Tetragonal Cu2Co3Ni2 from first principles

Cu2Co3Ni2 was modelled from Fe2Co3Ni2 (Fmm2; itself made from Fe by substitution) by replacing Fe by Cu.

PBE: plane-wave DFT, gave the structure
PET-OMat-S: machine-learned potential, relaxed for itself
r2SCAN: meta-GGA DFT, at the PBE geometry

Computing times, on virtual CPUs of a shared Intel Xeon (Granite Rapids) server
Method | k-points | One run
PBE | 14×14×14 | 1.7 min on 16 CPUs
r2SCAN | 14×14×14 | 4.4 min on 8 CPUs
PET-OMat-S | n/a | under 1 s on 1 CPU
One run is the wall time to compute the 7-atom cell from scratch, at fixed geometry with those k-points, plus any analysis of its bands, orbitals and charges, which differs between methods.

The density of states is a broadened average over interpolated bands, and can be 20% or more from the value at the Fermi level itself. Bulk Cu2Co3Ni2 was computed with parallel spins. At its relaxed geometry under PBE, the lower of two antiparallel starts ends within 15 meV per magnetic atom, so the true order is left open.

Property | PBE | PET-OMat-S | r2SCAN
Formation energy (eV/atom) | 0.034 | 0.032 | n/a
Spin moment per atom (μB) | 0.86 | n/a | 0.97
Volume per atom (Å³) | 11.19 | 11.08 | n/a
Bulk modulus (GPa) | n/a | 173 | n/a
Density of states at E_F (states/eV per atom) | 1.01 | n/a | 0.80

It has no band gap in PBE, and the states at the Fermi level are mainly Co d and Ni d.

At 0 K, PET-OMat-S finds no imaginary vibration at the zone centre. In PBE it is unstable against its elements.

Tetragonal, I4mm (No. 107), with a = 2.504 Å, c = 24.977 Å
Cu 2a (0, 0, 0.8550), 2a (0, 0, 0.4299)
Co 2a (0, 0, 0.0043), 2a (0, 0, 0.5728), 2a (0, 0, 0.1429)
Ni 2a (0, 0, 0.7126), 2a (0, 0, 0.2825)